Relaxed structures: GaAlO3

One point defect at a time was put into GaAlO3: Al vacancy; Ga vacancy; Al-on-Ga antisite. The perfect cell has 40 atoms. Its lattice was held, and the atoms relaxed.

A neutral Al vacancy in GaAlO3 (R-3), 40-atom cell, spin-polarized, relaxed in PBEsol (VASP):
{"group": "R3", "cell": {"a": 9.773, "c": 13.259}, "sites": [["Al", "3a", 0, 0, 0.1514], ["Al", "9b", 0.1651, 0.3377, 0.4838], ["Al", "9b", 0.1653, 0.8308, 0.1819], ["Ga", "3a", 0, 0, 0.36], ["Ga", "3a", 0, 0, 0.6626], ["Ga", "9b", 0.1667, 0.3369, 0.9737], ["Ga", "9b", 0.1675, 0.8281, 0.6956], ["O", "9b", 0.003, 0.3452, 0.2428], ["O", "9b", 0.0067, 0.8522, 0.2469], ["O", "9b", 0.0119, 0.8322, 0.5801], ["O", "9b", 0.0177, 0.6759, 0.0882], ["O", "9b", 0.0212, 0.1779, 0.0842], ["O", "9b", 0.153, 0.6903, 0.5845], ["O", "9b", 0.1625, 0.4828, 0.0857], ["O", "9b", 0.1667, 0.0052, 0.7449]]}

A neutral Ga vacancy in GaAlO3 (R-3), 40-atom cell, spin-polarized, relaxed in PBEsol (VASP):
{"group": "R3", "cell": {"a": 9.773, "c": 13.259}, "sites": [["Al", "3a", 0, 0, 0.1481], ["Al", "3a", 0, 0, 0.8353], ["Al", "9b", 0.0029, 0.5029, 0.1504], ["Al", "9b", 0.0033, 0.5003, 0.8494], ["Ga", "3a", 0, 0, 0.3583], ["Ga", "9b", 0.0031, 0.5026, 0.6413], ["Ga", "9b", 0.0136, 0.5042, 0.3586], ["O", "9b", 0.0032, 0.8507, 0.2471], ["O", "9b", 0.0072, 0.3499, 0.2501], ["O", "9b", 0.013, 0.8109, 0.5801], ["O", "9b", 0.0146, 0.1788, 0.0854], ["O", "9b", 0.0161, 0.6798, 0.0835], ["O", "9b", 0.1637, 0.0088, 0.7589], ["O", "9b", 0.1651, 0.4851, 0.0896], ["O", "9b", 0.1714, 0.6811, 0.5781]]}

A neutral Al-on-Ga antisite in GaAlO3 (R-3), 40-atom cell, relaxed in PBEsol (VASP):
{"group": "R3", "cell": {"a": 9.773, "c": 13.259}, "sites": [["Al", "3a", 0, 0, 0.1507], ["Al", "3a", 0, 0, 0.6456], ["Al", "3a", 0, 0, 0.8498], ["Al", "9b", 0.0004, 0.5, 0.151], ["Al", "9b", 0.1674, 0.8319, 0.1832], ["Ga", "3a", 0, 0, 0.3591], ["Ga", "9b", 0.0014, 0.5009, 0.3589], ["Ga", "9b", 0.1665, 0.3335, 0.9746], ["O", "9b", 0.0041, 0.35, 0.2464], ["O", "9b", 0.0058, 0.8502, 0.2472], ["O", "9b", 0.0118, 0.8345, 0.5815], ["O", "9b", 0.0165, 0.1787, 0.0859], ["O", "9b", 0.0172, 0.6783, 0.0867], ["O", "9b", 0.1531, 0.0071, 0.7504], ["O", "9b", 0.1611, 0.4827, 0.0856], ["O", "9b", 0.1712, 0.6838, 0.5801]]}
